Relaxed structures from a DFT study of Zr on Nb's site in LiNbO3 (R3c)

They can include metastable forms and reference structures, such as a clean host or a free molecule. Learned potentials proposed many of the starting structures, and made any amorphous part.

A periodic cell (Li16Nb15O48Zr, charge +2, net moment 1 μB), relaxed in DD-RSH-CAM:
80
Lattice="-5.1376 -8.8986 0 -10.2753 0 0 -5.1376 -2.9662 -9.2559" pbc="T T T"
Li -7.708 -7.395 -9.232
Li -12.813 -7.343 -9.246
Nb -17.612 -10.33 -8.76
Nb -12.915 -10.297 -8.562
Nb -10.269 -5.969 -8.542
Nb -15.439 -5.931 -8.535
O -14.475 -10.587 -7.654
O -17.319 -8.879 -7.672
O -11.92 -6.193 -7.686
O -6.795 -6.175 -7.671
O -14.84 -4.402 -7.675
O -11.748 -2.797 -7.726
O -6.839 -2.84 -7.74
O -12.25 -8.864 -7.609
O -14.419 -7.201 -7.638
O -9.273 -7.248 -7.642
O -9.695 -4.443 -7.648
O -9.029 -10.724 -7.257
Li -12.795 -4.489 -7.197
Li -7.9 -4.597 -6.999
Li -15.393 -8.865 -6.88
Li -10.393 -8.695 -6.764
Zr -5.535 -3.016 -6.31
Nb -7.713 -7.422 -6.21
Nb -12.879 -7.347 -6.217
Nb -10.29 -2.968 -6.205
O -13.743 -2.346 -6.162
O -13.48 -5.759 -5.362
O -8.661 -3.224 -5.36
O -15.99 -10.326 -5.336
O -10.993 -10.253 -5.304
O -8.753 -8.685 -5.34
O -13.875 -8.633 -5.321
O -16.379 -7.653 -5.317
O -11.273 -7.575 -5.326
O -8.352 -5.921 -5.34
O -11.394 -4.199 -5.328
O -6.192 -4.443 -5.202
Li -10.196 -5.997 -4.716
Li -12.892 -10.33 -4.587
Li -7.582 -10.192 -4.561
Li -15.395 -5.971 -4.594
Nb -15.404 -8.888 -3.905
Nb -10.316 -8.943 -3.903
Nb -7.638 -4.487 -3.895
Nb -12.771 -4.601 -3.812
O -9.404 -4.69 -3.065
O -12.299 -2.947 -3.114
O -6.762 -9.15 -3.047
O -11.92 -9.131 -2.976
O -14.804 -7.36 -3.011
O -9.673 -7.381 -3.049
O -4.183 -4.687 -3.046
O -7.129 -2.965 -2.997
O -9.257 -1.265 -3.01
O -4.146 -1.321 -3.045
O -11.87 -5.862 -2.915
O -6.749 -5.774 -2.919
Li -12.894 -7.514 -2.411
Li -7.722 -7.506 -2.392
Li -10.294 -2.89 -2.357
Li -5.144 -3.01 -2.297
Nb -10.125 -5.84 -1.7
Nb -7.705 -1.489 -1.566
Nb -2.608 -1.5 -1.614
Nb -5.13 -5.978 -1.548
O -8.317 -8.861 -0.766
O -11.241 -1.779 -0.772
O -11.117 -7.293 -0.731
O -8.575 -6.132 -0.721
O -10.877 -4.477 -0.717
O -5.728 -4.44 -0.707
O -8.737 -2.77 -0.702
O -3.595 -2.786 -0.706
O -6.089 -1.748 -0.706
O -13.444 -8.861 -0.648
O -6.081 -7.26 -0.64
O -13.765 -6.229 -0.641
Li -10.313 -0.119 -0.242
Li -5.039 -0.133 -0.011

A periodic cell (Li16Nb15O48Zr, charge +1), relaxed in DD-RSH-CAM:
80
Lattice="-5.1376 -8.8986 0 -10.2753 0 0 -5.1376 -2.9662 -9.2559" pbc="T T T"
Li -12.823 -7.353 -9.247
Li -7.713 -7.4 -9.239
Nb -17.698 -10.342 -8.671
Nb -12.879 -10.309 -8.55
Nb -15.442 -5.957 -8.554
Nb -10.272 -5.952 -8.533
O -17.301 -8.869 -7.658
O -14.413 -7.22 -7.653
O -11.919 -6.157 -7.679
O -6.804 -6.184 -7.682
O -14.861 -4.441 -7.719
O -11.699 -2.795 -7.743
O -6.758 -2.802 -7.748
O -14.441 -10.594 -7.642
O -12.232 -8.845 -7.62
O -9.277 -7.247 -7.65
O -9.658 -4.445 -7.642
O -9.025 -10.713 -7.294
Li -12.884 -4.36 -7.084
Li -7.824 -4.558 -6.984
Li -15.379 -8.869 -6.893
Li -10.306 -8.799 -6.79
Zr -5.409 -2.976 -6.294
Nb -7.716 -7.411 -6.214
Nb -12.861 -7.343 -6.227
Nb -10.278 -2.974 -6.207
O -13.7 -2.512 -6.114
O -15.98 -10.328 -5.352
O -13.486 -5.747 -5.376
O -11.017 -10.224 -5.292
O -8.76 -8.659 -5.336
O -13.87 -8.619 -5.33
O -16.38 -7.644 -5.317
O -11.271 -7.558 -5.322
O -8.348 -5.908 -5.344
O -11.352 -4.217 -5.315
O -8.656 -3.214 -5.346
O -6.19 -4.412 -5.216
Li -7.67 -10.265 -4.713
Li -10.186 -5.983 -4.681
Li -12.894 -10.328 -4.601
Li -15.41 -5.957 -4.606
Nb -10.333 -8.95 -3.909
Nb -15.418 -8.89 -3.908
Nb -7.637 -4.473 -3.905
Nb -12.777 -4.6 -3.828
O -6.774 -9.151 -3.06
O -9.389 -4.718 -3.057
O -12.303 -2.953 -3.124
O -11.928 -9.122 -2.968
O -14.806 -7.37 -3.01
O -9.685 -7.384 -3.034
O -4.186 -4.688 -3.046
O -7.12 -2.957 -2.998
O -9.264 -1.271 -3.023
O -4.164 -1.322 -3.045
O -11.881 -5.857 -2.93
O -6.74 -5.769 -2.936
Li -7.72 -7.492 -2.383
Li -10.293 -2.93 -2.353
Li -12.886 -7.51 -2.336
Li -5.148 -3.002 -2.282
Nb -10.148 -5.886 -1.675
Nb -5.138 -5.968 -1.559
Nb -7.715 -1.49 -1.565
Nb -2.61 -1.496 -1.627
O -8.316 -8.867 -0.759
O -11.249 -1.779 -0.786
O -13.46 -8.878 -0.658
O -11.194 -7.265 -0.715
O -6.102 -7.256 -0.672
O -8.59 -6.145 -0.71
O -10.893 -4.473 -0.741
O -5.736 -4.436 -0.707
O -8.74 -2.792 -0.726
O -3.603 -2.784 -0.721
O -6.092 -1.743 -0.705
O -13.793 -6.224 -0.626
Li -10.318 -0.126 -0.147
Li -5.078 -0.082 -0.019

A periodic cell (Li16Nb15O48Zr, charge -1), relaxed in DD-RSH-CAM:
80
Lattice="-5.1376 -8.8986 0 -10.2753 0 0 -5.1376 -2.9662 -9.2559" pbc="T T T"
Nb -17.965 -10.366 -8.556
Nb -12.866 -10.37 -8.555
Nb -15.411 -5.953 -8.555
Nb -10.277 -5.93 -8.531
O -14.483 -10.604 -7.67
O -9.321 -10.56 -7.71
O -17.353 -8.858 -7.666
O -12.24 -8.862 -7.668
O -14.411 -7.241 -7.666
O -9.277 -7.228 -7.657
O -11.902 -6.156 -7.659
O -6.762 -6.174 -7.673
O -14.76 -4.451 -7.706
O -9.655 -4.418 -7.656
O -11.832 -2.769 -7.667
O -6.752 -2.793 -7.709
Li -15.412 -8.9 -6.961
Li -10.294 -8.9 -6.937
Li -7.693 -4.468 -6.949
Li -12.839 -4.424 -6.946
Zr -5.141 -2.964 -6.261
Nb -12.846 -7.404 -6.218
Nb -7.719 -7.415 -6.218
Nb -10.272 -2.971 -6.216
O -16.031 -10.347 -5.343
O -10.931 -10.237 -5.306
O -13.86 -8.706 -5.345
O -8.701 -8.722 -5.347
O -16.367 -7.644 -5.335
O -11.236 -7.606 -5.343
O -13.483 -5.908 -5.343
O -8.355 -5.924 -5.349
O -11.248 -4.273 -5.348
O -6.228 -4.347 -5.31
O -13.679 -3.216 -5.306
O -8.657 -3.17 -5.336
Li -17.976 -10.395 -4.675
Li -12.841 -10.36 -4.657
Li -5.159 -5.931 -4.655
Li -10.277 -5.931 -4.617
Nb -15.414 -8.896 -3.912
Nb -10.306 -8.944 -3.925
Nb -12.87 -4.399 -3.926
Nb -7.653 -4.446 -3.926
O -9.673 -7.383 -3.055
O -11.834 -5.732 -3.054
O -9.324 -4.694 -3.057
O -11.911 -9.117 -2.998
O -6.759 -9.128 -3.029
O -14.8 -7.383 -3.029
O -6.706 -5.754 -2.996
O -4.198 -4.673 -3.021
O -12.215 -2.931 -2.995
O -7.084 -2.931 -3.015
O -9.271 -1.289 -3.03
O -4.137 -1.301 -3.017
Li -12.827 -7.383 -2.348
Li -7.74 -7.413 -2.347
Li -10.259 -2.996 -2.342
Li -5.136 -2.967 -2.3
Nb -10.279 -5.931 -1.663
Nb -5.143 -5.932 -1.595
Nb -7.712 -1.478 -1.594
Nb -2.571 -1.48 -1.596
O -13.469 -8.872 -0.713
O -8.338 -8.862 -0.736
O -11.297 -7.215 -0.748
O -6.142 -7.225 -0.717
O -8.664 -6.173 -0.742
O -13.786 -6.148 -0.731
O -10.879 -4.413 -0.747
O -5.753 -4.413 -0.711
O -8.716 -2.79 -0.739
O -3.585 -2.772 -0.712
O -11.232 -1.704 -0.709
O -6.093 -1.712 -0.703
Li -10.29 -8.88 -0.026
Li -5.145 -8.897 -0.026
Li -7.716 -4.463 -0.038
Li -12.829 -4.443 -0.032

A periodic cell (Li16Nb15O48Zr, net moment 1 μB), relaxed in DD-RSH-CAM:
80
Lattice="-5.1376 -8.8986 0 -10.2753 0 0 -5.1376 -2.9662 -9.2559" pbc="T T T"
Nb -17.968 -10.36 -8.553
Nb -12.861 -10.388 -8.551
Nb -15.42 -5.994 -8.575
Nb -10.274 -5.907 -8.55
O -14.475 -10.608 -7.664
O -9.335 -10.547 -7.685
O -17.362 -8.856 -7.658
O -14.401 -7.254 -7.673
O -9.244 -7.206 -7.681
O -11.88 -6.191 -7.653
O -6.739 -6.164 -7.651
O -14.706 -4.469 -7.728
O -9.663 -4.407 -7.658
O -11.837 -2.765 -7.669
O -6.735 -2.814 -7.721
O -12.208 -8.892 -7.648
Li -10.229 -8.806 -7.12
Li -15.424 -8.915 -6.951
Li -12.763 -4.474 -6.951
Li -7.72 -4.461 -6.938
Zr -5.076 -3.107 -6.383
Nb -12.856 -7.433 -6.228
Nb -7.734 -7.418 -6.215
Nb -10.28 -2.959 -6.219
O -13.879 -8.716 -5.353
O -8.76 -8.729 -5.366
O -11.261 -4.275 -5.36
O -16.041 -10.346 -5.34
O -16.385 -7.651 -5.329
O -11.224 -7.714 -5.342
O -13.45 -5.934 -5.346
O -8.357 -5.923 -5.342
O -6.212 -4.336 -5.317
O -13.695 -3.23 -5.306
O -8.67 -3.183 -5.334
O -11.08 -10.354 -5.231
Li -12.866 -1.499 -4.676
Li -10.281 -5.883 -4.628
Li -5.157 -5.938 -4.629
Li -7.842 -1.476 -4.605
Nb -15.433 -8.882 -3.912
Nb -10.271 -8.831 -3.857
Nb -12.855 -4.405 -3.92
Nb -7.653 -4.429 -3.925
O -11.803 -5.734 -3.059
O -4.157 -1.298 -3.062
O -11.879 -9.077 -2.97
O -6.776 -9.128 -3.03
O -14.812 -7.376 -3.033
O -9.61 -7.352 -3.008
O -6.703 -5.733 -2.999
O -9.314 -4.677 -3.039
O -4.186 -4.687 -3.026
O -12.217 -2.929 -2.998
O -7.076 -2.898 -3.04
O -9.26 -1.273 -3.042
Li -10.249 -2.965 -2.368
Li -12.835 -7.365 -2.332
Li -7.686 -7.388 -2.296
Li -5.13 -2.963 -2.315
Nb -10.271 -5.896 -1.634
Nb -5.14 -5.92 -1.597
Nb -7.717 -1.467 -1.589
Nb -2.564 -1.475 -1.597
O -8.72 -2.787 -0.755
O -13.47 -8.858 -0.713
O -8.343 -8.85 -0.746
O -11.29 -7.188 -0.735
O -6.156 -7.218 -0.73
O -13.791 -6.15 -0.723
O -8.668 -6.147 -0.708
O -10.902 -4.382 -0.727
O -5.75 -4.406 -0.716
O -3.595 -2.761 -0.731
O -11.239 -1.699 -0.706
O -6.099 -1.705 -0.695
Li -15.426 -8.88 -0.1
Li -10.289 -8.867 -0.019
Li -7.689 -4.454 -0.036
Li -2.592 -4.438 -0.023
